Relaxed structures: CuGeO3

In CuGeO3, one Ge atom in 8 was replaced by B or Pb. All runs used one cell of 40 atoms, in which the atoms and the lattice relaxed.

B substituting for Ge in CuGeO3 (Pmma), 1 in 8, spin-polarized, not the ground state, relaxed in r2SCAN+D3(BJ):
{"group": "Amm2", "cell": {"a": 8.26, "b": 11.566, "c": 9.557}, "sites": [["B", "2a", 0, 0, 0.0755], ["Cu", "8f", 0.2401, 0.1231, 0.8794], ["Cu", "8f", 0.2454, 0.1244, 0.3732], ["Ge", "2a", 0, 0, 0.5958], ["Ge", "2b", 0.5, 0, 0.1589], ["Ge", "2b", 0.5, 0, 0.6642], ["Ge", "4d", 0, 0.2397, 0.0929], ["Ge", "4e", 0.5, 0.2495, 0.6608], ["O", "4c", 0.1481, 0, 0.9879], ["O", "4c", 0.1719, 0, 0.4892], ["O", "4c", 0.3269, 0, 0.77], ["O", "4c", 0.3296, 0, 0.2654], ["O", "4d", 0, 0.1042, 0.1721], ["O", "4d", 0, 0.1302, 0.6961], ["O", "4e", 0.5, 0.1237, 0.5563], ["O", "4e", 0.5, 0.1257, 0.0539], ["O", "8f", 0.1712, 0.249, 0.4859], ["O", "8f", 0.3269, 0.2482, 0.7656]]}

B substituting for Ge in CuGeO3 (Pmma), 1 in 8, spin-polarized, not the ground state, relaxed in rVV10:
{"group": "Amm2", "cell": {"a": 8.328, "b": 11.801, "c": 9.774}, "sites": [["B", "2a", 0, 0, 0.0739], ["Cu", "8f", 0.2399, 0.123, 0.8794], ["Cu", "8f", 0.246, 0.1245, 0.3739], ["Ge", "2a", 0, 0, 0.5957], ["Ge", "2b", 0.5, 0, 0.1596], ["Ge", "2b", 0.5, 0, 0.6648], ["Ge", "4d", 0, 0.2395, 0.0925], ["Ge", "4e", 0.5, 0.2497, 0.6611], ["O", "4c", 0.1496, 0, 0.9892], ["O", "4c", 0.1752, 0, 0.49], ["O", "4c", 0.3232, 0, 0.7689], ["O", "4c", 0.3261, 0, 0.2648], ["O", "4d", 0, 0.1031, 0.1696], ["O", "4d", 0, 0.1303, 0.6962], ["O", "4e", 0.5, 0.1238, 0.5568], ["O", "4e", 0.5, 0.1254, 0.0541], ["O", "8f", 0.1747, 0.2491, 0.4868], ["O", "8f", 0.3235, 0.2486, 0.7647]]}

Pb substituting for Ge in CuGeO3 (Pmma), 1 in 8, spin-polarized, not the ground state, relaxed in r2SCAN+D3(BJ):
{"group": "Amm2", "cell": {"a": 8.149, "b": 11.9, "c": 9.788}, "sites": [["Cu", "8f", 0.2502, 0.1267, 0.3735], ["Cu", "8f", 0.2532, 0.1246, 0.8718], ["Ge", "2a", 0, 0, 0.5851], ["Ge", "2b", 0.5, 0, 0.1552], ["Ge", "2b", 0.5, 0, 0.6542], ["Ge", "4d", 0, 0.2444, 0.5923], ["Ge", "4e", 0.5, 0.2494, 0.6578], ["O", "4c", 0.1732, 0, 0.4802], ["O", "4c", 0.1977, 0, 0.9836], ["O", "4c", 0.3242, 0, 0.2598], ["O", "4c", 0.3247, 0, 0.7559], ["O", "4d", 0, 0.1196, 0.6899], ["O", "4d", 0, 0.1499, 0.22], ["O", "4e", 0.5, 0.1258, 0.5551], ["O", "4e", 0.5, 0.1261, 0.0579], ["O", "8f", 0.1744, 0.2485, 0.988], ["O", "8f", 0.3274, 0.2494, 0.7632], ["Pb", "2a", 0, 0, 0.1141]]}

Pb substituting for Ge in CuGeO3 (Pmma), 1 in 8, spin-polarized, not the ground state, relaxed in rVV10:
{"group": "Amm2", "cell": {"a": 8.262, "b": 12.15, "c": 9.967}, "sites": [["Cu", "8f", 0.2496, 0.1269, 0.3733], ["Cu", "8f", 0.2538, 0.1244, 0.8718], ["Ge", "2a", 0, 0, 0.5843], ["Ge", "2b", 0.5, 0, 0.1553], ["Ge", "2b", 0.5, 0, 0.6541], ["Ge", "4d", 0, 0.2447, 0.5925], ["Ge", "4e", 0.5, 0.2494, 0.6584], ["O", "4c", 0.1761, 0, 0.4804], ["O", "4c", 0.2026, 0, 0.9832], ["O", "4c", 0.3217, 0, 0.2594], ["O", "4c", 0.3221, 0, 0.7552], ["O", "4d", 0, 0.1194, 0.6894], ["O", "4d", 0, 0.1509, 0.2214], ["O", "4e", 0.5, 0.1258, 0.5549], ["O", "4e", 0.5, 0.1263, 0.0577], ["O", "8f", 0.1771, 0.2483, 0.9887], ["O", "8f", 0.325, 0.2492, 0.7631], ["Pb", "2a", 0, 0, 0.1141]]}
